Relaxed structures: AgHgAsS3

The amount of Li in AgHgAsS3 was varied, by putting it in place of one Hg atom in cells of 36 and 24 atoms. In each cell the atoms and the lattice relaxed.

Li substituting for Hg in AgHgAsS3 (Cc), 16.7% Li, relaxed in r2SCAN (VASP):
36
Lattice="0.0535 -5.6774 7.0706 0.0709 5.6789 7.0714 -9.9586 5.6627 0.1474" pbc="T T T"
Ag -0.823 -0.219 1.748
Hg -7.434 3.702 1.964
As -4.108 1.664 2.12
S -2.133 1.345 3.19
S -8.477 5.559 3.159
S -5.085 3.246 3.471
Ag -2.322 0.239 5.44
Ag -5.773 5.83 5.353
Hg -5.676 1.987 5.53
As -2.381 3.964 5.659
As -9.09 4.008 5.752
Li -8.939 7.937 5.817
S 0.013 0.175 6.548
S -6.779 0.079 6.593
S -3.469 5.736 6.568
S -3.719 -1.43 6.723
S -7.046 4.192 6.745
S -0.383 4.186 6.691
S -0.074 -3.287 6.973
S -3.396 2.406 7.021
S -6.747 8.112 7.001
Ag -4.141 -0.189 8.847
Ag -7.646 5.543 8.754
Hg -0.59 -2.075 9.144
Hg -4.045 3.633 9.146
As -0.78 1.646 9.153
As -7.403 1.687 9.281
S -5.256 5.603 10
S -1.828 -0.137 10.07
S -5.376 1.424 10.287
S -8.727 7.098 10.347
S -1.752 3.223 10.524
S -8.327 3.241 10.636
Ag -9.072 5.829 12.487
Hg -2.281 2.036 12.692
As -5.651 3.98 12.736

Li substituting for Hg in AgHgAsS3 (Cc), 16.7% Li, relaxed in PBEsol (VASP):
36
Lattice="-0.0137 -5.5843 6.7754 0.0091 5.593 6.7817 -9.9144 5.5687 0.2346" pbc="T T T"
Ag -0.818 -0.233 1.721
As -4.149 1.67 1.961
Hg -7.411 3.598 2.024
S -2.152 1.359 3.056
S -8.475 5.513 3.137
S -5.067 3.278 3.361
Ag -2.346 0.253 5.276
Ag -5.804 5.795 5.267
Hg -5.685 1.962 5.397
As -2.444 3.876 5.363
As -9.125 3.913 5.517
Li -8.955 7.769 5.614
S -0.043 0.156 6.329
S -6.818 0.049 6.424
S -0.437 4.075 6.417
S -3.517 5.624 6.37
S -3.766 -1.424 6.452
S -7.069 4.092 6.526
S -0.107 -3.316 6.678
S -3.411 2.289 6.767
S -6.773 7.906 6.756
Ag -7.709 5.418 8.514
Ag -4.178 -0.206 8.561
As -0.872 1.656 8.685
Hg -0.725 -2.066 8.807
As -7.467 1.69 8.862
Hg -4.109 3.585 8.854
S -1.904 -0.095 9.718
S -5.344 5.553 9.659
S -5.438 1.425 9.905
S -8.773 7.032 10.019
S -1.801 3.267 10.091
S -8.337 3.295 10.239
Ag -9.125 5.749 12.123
Hg -2.402 2.024 12.217
As -5.79 3.888 12.165

Li substituting for Hg in AgHgAsS3 (Cc), 25% Li, relaxed in r2SCAN (VASP):
24
Lattice="-6.5862 -0.0161 0.1473 -0.0017 -5.7045 7.0388 0.026 5.6948 7.0308" pbc="T T T"
Ag -0.828 -0.221 1.77
As -4.061 1.696 2.244
S -5.108 -0.104 3.182
S -2.035 1.428 3.243
S -1.822 -2.476 3.43
Ag -2.301 0.155 5.386
Hg -2.279 -3.76 5.532
As -2.468 3.981 5.615
As -5.69 -1.726 5.71
Li -5.69 2.273 5.768
S -3.642 -1.501 6.711
S -6.541 0.106 6.688
S -0.468 4.188 6.662
S -0.044 -3.311 6.956
S -3.527 2.443 6.954
Ag -4.394 -0.095 8.603
Hg -4.11 3.763 8.947
Hg -0.661 -2.054 9.122
As -0.899 1.658 9.055
S -2.057 -0.13 9.877
S -5.503 1.343 10.267
S -5.04 -2.447 10.597
Ag -5.878 0.107 12.399
S -3.51 0.077 13.557

Li substituting for Hg in AgHgAsS3 (Cc), 25% Li, relaxed in PBEsol (VASP):
24
Lattice="-6.5679 -0.013 0.2222 -0.0864 -5.606 6.7245 -0.0637 5.5813 6.7042" pbc="T T T"
Ag -0.834 -0.212 1.71
S -5.14 -0.056 3.127
S -2.066 1.427 3.104
S -1.816 -2.312 3.3
Ag -2.388 0.169 5.224
Hg -2.397 -3.699 5.311
As -2.559 3.843 5.293
As -5.785 -1.722 5.445
Li -5.735 2.162 5.503
S -0.533 4.036 6.352
S -3.722 -1.514 6.46
S -6.629 0.09 6.512
S -0.12 -3.342 6.641
S -3.572 2.277 6.66
Ag -4.481 -0.135 8.354
As -1.005 1.675 8.562
Hg -0.824 -2.015 8.724
Hg -4.207 3.629 8.65
As -4.191 -3.907 8.792
S -2.146 -0.076 9.521
S -5.584 1.398 9.904
S -5.102 -2.292 10.136
Ag -5.993 0.099 11.973
S -3.658 0.013 13.046
